Relaxed structures: TiSb

In TiSb, every Ti atom was replaced by Fe, Ni or Pd. Each began in the structure of TiSb, and the atoms and the lattice relaxed within its symmetry.

TiSb (P63/mmc), unstable to distortion according to a learned potential, relaxed in LDA (GPAW):
{"group": "P6_3/mmc", "cell": {"a": 3.932, "c": 6.167}, "sites": [["Sb", "2c", "1/3", "2/3", 0.25], ["Ti", "2a", 0, 0, 0]]}

TiSb (P63/mmc), unstable to distortion according to a learned potential, relaxed in rSCAN (GPAW):
{"group": "P6_3/mmc", "cell": {"a": 4.04, "c": 6.198}, "sites": [["Sb", "2c", "1/3", "2/3", 0.25], ["Ti", "2a", 0, 0, 0]]}

TiSb (P63/mmc), unstable to distortion according to a learned potential, relaxed in PBE (CP2K):
{"group": "P6_3/mmc", "cell": {"a": 4.061, "c": 6.269}, "sites": [["Sb", "2c", "1/3", "2/3", 0.25], ["Ti", "2a", 0, 0, 0]]}

FeSb (P63/mmc), spin-polarized, not the ground state, relaxed in LDA (GPAW):
{"group": "P6_3/mmc", "cell": {"a": 3.885, "c": 4.922}, "sites": [["Fe", "2a", 0, 0, 0], ["Sb", "2c", "1/3", "2/3", 0.25]]}

FeSb (P63/mmc), spin-polarized, not the ground state, relaxed in PBE (CP2K) (doubtful):
{"group": "P6_3/mmc", "cell": {"a": 4.112, "c": 5.025}, "sites": [["Fe", "2a", 0, 0, 0], ["Sb", "2c", "1/3", "2/3", 0.25]]}

NiSb (P63/mmc), relaxed in PBE (CP2K):
{"group": "P6_3/mmc", "cell": {"a": 4.006, "c": 5.168}, "sites": [["Ni", "2a", 0, 0, 0], ["Sb", "2c", "1/3", "2/3", 0.25]]}

PdSb (P63/mmc), relaxed in LDA (GPAW):
{"group": "P6_3/mmc", "cell": {"a": 4.053, "c": 5.523}, "sites": [["Pd", "2a", 0, 0, 0], ["Sb", "2c", "1/3", "2/3", 0.25]]}

PdSb (P63/mmc), relaxed in rSCAN (GPAW):
{"group": "P6_3/mmc", "cell": {"a": 4.108, "c": 5.649}, "sites": [["Pd", "2a", 0, 0, 0], ["Sb", "2c", "1/3", "2/3", 0.25]]}

PdSb (P63/mmc), relaxed in PBE (CP2K):
{"group": "P6_3/mmc", "cell": {"a": 4.171, "c": 5.71}, "sites": [["Pd", "2a", 0, 0, 0], ["Sb", "2c", "1/3", "2/3", 0.25]]}

PdSb (P63/mmc), held on the lattice of TiSb, relaxed in PBEsol (VASP):
{"group": "P6_3/mmc", "cell": {"a": 3.981, "c": 6.21}, "sites": [["Pd", "2a", 0, 0, 0], ["Sb", "2c", "1/3", "2/3", 0.25]]}

PdSb (P63/mmc), held on the lattice of TiSb, relaxed in LDA (GPAW):
{"group": "P6_3/mmc", "cell": {"a": 3.932, "c": 6.167}, "sites": [["Pd", "2a", 0, 0, 0], ["Sb", "2c", "1/3", "2/3", 0.25]]}

PdSb (P63/mmc), held on the lattice of TiSb, relaxed in PBE (CP2K):
{"group": "P6_3/mmc", "cell": {"a": 4.061, "c": 6.269}, "sites": [["Pd", "2a", 0, 0, 0], ["Sb", "2c", "1/3", "2/3", 0.25]]}
